Crystal record: Ta3TiVN5 (P3m1)

Ta3TiVN5 was built from Ta3NbVN5 (P3m1; itself made from TaN by substitution) by replacing Nb by Ti.

How was it computed?
Structure relaxed by r2SCAN in a DFT program. Relaxed separately: the hybrid HSE06.

Computing times, on virtual CPUs of a shared Intel Xeon server
Method | k-points | One run
r2SCAN | 13×13×2 | 95 s on 1 CPU
r2SCAN+SOC | 13×13×2 | 2.5 min on 1 CPU
HSE06 | 12×12×2 | 74 s on 4 CPUs
HISS | 12×12×2 | 96 s on 4 CPUs
PBEsol+DMFT (w2dynamics) | 16×16×4 | not given
One run is the wall time to compute the 10-atom cell from scratch, at fixed geometry with those k-points, plus any analysis of its bands, orbitals and charges, which differs between methods. DMFT's k-points and times are for primitive cells, which can have fewer atoms, and one run covers its bands and all the iterations of its loop.

The resistivity is only the part that phonons cause in a perfect, ordered crystal, by the Boltzmann equation with harmonic phonons and no thermal expansion. In tests, half of 74 compounds measured 1.1 to 2 times r2SCAN's value, or 1.2 to 2.1 times PBEsol's, in part from their defects. A quarter measured more, carbides often several times as much, and a few about a third less than was computed. Spin-orbit coupling is left out, and can matter with Ta: in tests with Ta, W, Re, Ir and Pt, leaving it out put the resistivity 4 to 36% low. The mean over directions is the inverse of the mean conductivity, and is near a polycrystal's value. HSE06 tends to make a metal's bands too wide and its moments too large, so a GGA is often nearer to measurement.

Where are the atoms?
The crystal is trigonal (P3m1). Its primitive cell in fractional coordinates:
a, b, c = 2.898, 2.898, 13.966 Å; α, β, γ = 90°, 90°, 120°
N 0.6667 0.3333 0.999
N 0.6667 0.3333 0.1967
N 0.6667 0.3333 0.4016
N 0.6667 0.3333 0.6079
N 0.6667 0.3333 0.7945
V 0 0 0.7016
Ti 0 0 0.0978
Ta 0 0 0.2973
Ta 0 0 0.5052
Ta 0 0 0.8982

What does the calculation predict?
Property | Method and value
Formation energy (eV/atom) | r2SCAN gives −1.360, HSE06 gives −1.294
Volume per atom (Å³) | r2SCAN gives 10.16, HSE06 gives 10.03
Resistivity from phonons at 300 K (mean over directions), in μΩ cm | r2SCAN gives 40.4

It has no band gap in r2SCAN, and the states at the Fermi level are mainly Ti d and Ta d. It has none in HSE06 or HISS either. Dynamical mean-field theory (PBEsol+DMFT in w2dynamics; U = 4.6 eV and J = 0.57 eV on Ti d; U = 5.8 eV and J = 0.64 eV on V d; a static U of 6 eV on N p) describes the paramagnet at 600 K. Such results depend on U and J, and some true Mott insulators stay metals. The paramagnet is a Fermi liquid. It has a mass enhancement of 1.2 and no large unscreened d moment.

What is known of its stability?
At 0 K, r2SCAN finds no imaginary vibration in a supercell of 500 atoms.